Relaxed structures: Zr5Ti3N4

One point defect at a time was put into Zr5Ti3N4: N vacancy (site 3 of 4); Ti-on-Zr antisite (site 3 of 4). The perfect cell has 36 atoms. Its lattice was held, and the atoms relaxed.

Zr5Ti3N4 (Pmm2), relaxed in r2SCAN+D3(BJ):
{"group": "Pmm2", "cell": {"a": 3.197, "b": 7.345, "c": 7.468}, "sites": [["N", "1a", 0, 0, 0.9958], ["N", "1b", 0, 0.5, 0.4877], ["N", "1c", 0.5, 0, 0.4977], ["N", "1d", 0.5, 0.5, 0.0143], ["Ti", "1d", 0.5, 0.5, 0.3052], ["Ti", "2g", 0, 0.2012, 0.4906], ["Zr", "1c", 0.5, 0, 0.2096], ["Zr", "1c", 0.5, 0, 0.7874], ["Zr", "1d", 0.5, 0.5, 0.7003], ["Zr", "2g", 0, 0.2966, 0.0104]]}

A neutral N vacancy (site 3 of 4) in Zr5Ti3N4 (Pmm2), 36-atom cell, relaxed in r2SCAN:
{"group": "Pmm2", "cell": {"a": 7.378, "b": 9.628, "c": 7.5}, "sites": [["N", "1a", 0, 0, 0.0034], ["N", "1b", 0, 0.5, 0.5017], ["N", "1d", 0.5, 0.5, 0.9873], ["N", "2g", 0, 0.1683, 0.5022], ["N", "2g", 0, 0.3337, 0.0041], ["N", "2h", 0.5, 0.1665, 0.9866], ["N", "2h", 0.5, 0.3372, 0.5118], ["Ti", "1d", 0.5, 0.5, 0.6968], ["Ti", "2e", 0.1971, 0, 0.5087], ["Ti", "2h", 0.5, 0.1784, 0.6989], ["Ti", "4i", 0.2022, 0.3314, 0.5091], ["Zr", "1b", 0, 0.5, 0.2125], ["Zr", "1b", 0, 0.5, 0.7892], ["Zr", "1d", 0.5, 0.5, 0.2994], ["Zr", "2e", 0.2984, 0, 0.9879], ["Zr", "2g", 0, 0.166, 0.2121], ["Zr", "2g", 0, 0.1664, 0.7906], ["Zr", "2h", 0.5, 0.1715, 0.2966], ["Zr", "4i", 0.2975, 0.3333, 0.9905]]}

A neutral N vacancy (site 3 of 4) in Zr5Ti3N4 (Pmm2), 36-atom cell, relaxed in PBEsol:
{"group": "Pmm2", "cell": {"a": 7.32, "b": 9.548, "c": 7.443}, "sites": [["N", "1a", 0, 0, 0.0028], ["N", "1b", 0, 0.5, 0.502], ["N", "1d", 0.5, 0.5, 0.9877], ["N", "2g", 0, 0.1684, 0.5019], ["N", "2g", 0, 0.3336, 0.0036], ["N", "2h", 0.5, 0.1667, 0.9873], ["N", "2h", 0.5, 0.3363, 0.5117], ["Ti", "1d", 0.5, 0.5, 0.6968], ["Ti", "2e", 0.1966, 0, 0.5082], ["Ti", "2h", 0.5, 0.1772, 0.7001], ["Ti", "4i", 0.2023, 0.3318, 0.5086], ["Zr", "1b", 0, 0.5, 0.2122], ["Zr", "1b", 0, 0.5, 0.79], ["Zr", "1d", 0.5, 0.5, 0.2997], ["Zr", "2e", 0.2977, 0, 0.9881], ["Zr", "2g", 0, 0.1662, 0.212], ["Zr", "2g", 0, 0.1665, 0.7905], ["Zr", "2h", 0.5, 0.1706, 0.2965], ["Zr", "4i", 0.297, 0.3333, 0.9905]]}

A neutral N vacancy (site 3 of 4) in Zr5Ti3N4 (Pmm2), 36-atom cell, relaxed in r2SCAN+D3(BJ):
{"group": "Pmm2", "cell": {"a": 7.345, "b": 9.591, "c": 7.468}, "sites": [["N", "1a", 0, 0, 0.0035], ["N", "1b", 0, 0.5, 0.5018], ["N", "1d", 0.5, 0.5, 0.9871], ["N", "2g", 0, 0.1682, 0.5022], ["N", "2g", 0, 0.3337, 0.0042], ["N", "2h", 0.5, 0.1665, 0.9865], ["N", "2h", 0.5, 0.337, 0.5118], ["Ti", "1d", 0.5, 0.5, 0.697], ["Ti", "2e", 0.198, 0, 0.509], ["Ti", "2h", 0.5, 0.1773, 0.6988], ["Ti", "4i", 0.2027, 0.3314, 0.5092], ["Zr", "1b", 0, 0.5, 0.2127], ["Zr", "1b", 0, 0.5, 0.7892], ["Zr", "1d", 0.5, 0.5, 0.2989], ["Zr", "2e", 0.2981, 0, 0.9877], ["Zr", "2g", 0, 0.1661, 0.2123], ["Zr", "2g", 0, 0.1665, 0.7905], ["Zr", "2h", 0.5, 0.171, 0.2967], ["Zr", "4i", 0.2972, 0.3332, 0.9905]]}

A neutral Ti-on-Zr antisite (site 3 of 4) in Zr5Ti3N4 (Pmm2), 36-atom cell, relaxed in r2SCAN:
36
Lattice="0 7.3783 0 0 0 7.4997 9.628 0 0" pbc="T T T"
N 0.056 0 0.011
N 3.153 0 0.011
Zr 0.009 2.182 0.11
Zr 3.201 2.182 0.11
Zr 6.419 2.187 0.081
N 1.605 3.689 0.12
N 4.807 3.689 0.114
N 8.031 3.689 0.114
Zr 0.009 5.196 0.11
Zr 3.201 5.196 0.11
Zr 6.419 5.191 0.081
Ti 1.605 0 1.538
Zr 4.8 0 1.57
Zr 8.037 0 1.57
Ti 1.605 3.689 2.296
Ti 4.814 3.689 2.296
Ti 8.024 3.689 2.296
N 1.605 0 3.629
Ti 0.032 1.472 3.64
Ti 3.178 1.472 3.64
Ti 0.032 5.906 3.64
Ti 3.178 5.906 3.64
N 4.8 0 3.732
N 8.037 0 3.732
Ti 6.419 1.476 3.682
N 3.211 3.689 3.666
N 6.419 3.689 3.669
N 9.626 3.689 3.666
Ti 6.419 5.903 3.682
Zr 1.605 3.689 5.251
Zr 4.809 3.689 5.254
Zr 8.028 3.689 5.254
Zr 1.605 0 5.89
Zr 4.798 0 5.911
Zr 8.04 0 5.911
N 6.419 0 7.468

A neutral Ti-on-Zr antisite (site 3 of 4) in Zr5Ti3N4 (Pmm2), 36-atom cell, relaxed in PBEsol:
36
Lattice="0 7.3204 0 0 0 7.4428 9.5483 0 0" pbc="T T T"
N 0.056 0 0.015
N 3.127 0 0.015
Zr 0.009 2.164 0.111
Zr 3.174 2.164 0.111
Zr 6.366 2.169 0.083
N 1.591 3.66 0.11
N 4.767 3.66 0.106
N 7.964 3.66 0.106
Zr 0.009 5.156 0.111
Zr 3.174 5.156 0.111
Zr 6.366 5.151 0.083
Ti 1.591 0 1.522
Zr 4.76 0 1.557
Zr 7.971 0 1.557
Ti 1.591 3.66 2.27
Ti 4.775 3.66 2.272
Ti 7.956 3.66 2.272
N 1.591 0 3.601
Ti 0.028 1.462 3.614
Ti 3.154 1.462 3.614
N -0.001 3.66 3.637
N 3.184 3.66 3.637
N 6.366 3.66 3.642
Ti 0.028 5.858 3.614
Ti 3.154 5.858 3.614
N 4.762 0 3.707
N 7.969 0 3.707
Ti 6.366 1.466 3.657
Ti 6.366 5.854 3.657
Zr 1.591 3.66 5.21
Zr 4.769 3.66 5.214
Zr 7.962 3.66 5.214
Zr 1.591 0 5.844
Zr 4.756 0 5.872
Zr 7.975 0 5.872
N 6.366 0 7.416

A neutral Ti-on-Zr antisite (site 3 of 4) in Zr5Ti3N4 (Pmm2), 36-atom cell, relaxed in r2SCAN+D3(BJ):
36
Lattice="0 7.3448 0 0 0 7.4677 9.591 0 0" pbc="T T T"
N 0.057 0 0.011
N 3.14 0 0.011
Zr 0.009 2.171 0.11
Zr 3.188 2.171 0.11
Zr 6.394 2.176 0.081
N 1.598 3.672 0.119
N 4.788 3.672 0.114
N 8 3.672 0.114
Zr 0.009 5.174 0.11
Zr 3.188 5.174 0.11
Zr 6.394 5.169 0.081
Ti 1.598 0 1.533
Zr 4.782 0 1.564
Zr 8.006 0 1.564
Ti 1.598 3.672 2.283
Ti 4.796 3.672 2.283
Ti 7.992 3.672 2.283
N 1.598 0 3.613
Ti 0.031 1.469 3.624
Ti 3.166 1.469 3.624
N 3.199 3.672 3.649
N 9.589 3.672 3.649
Ti 0.031 5.876 3.624
Ti 3.166 5.876 3.624
N 4.782 0 3.717
N 8.006 0 3.717
Ti 6.394 1.472 3.666
N 6.394 3.672 3.653
Ti 6.394 5.873 3.666
Zr 1.598 3.672 5.231
Zr 4.791 3.672 5.235
Zr 7.997 3.672 5.235
Zr 1.598 0 5.861
Zr 4.778 0 5.886
Zr 8.01 0 5.886
N 6.394 0 7.436
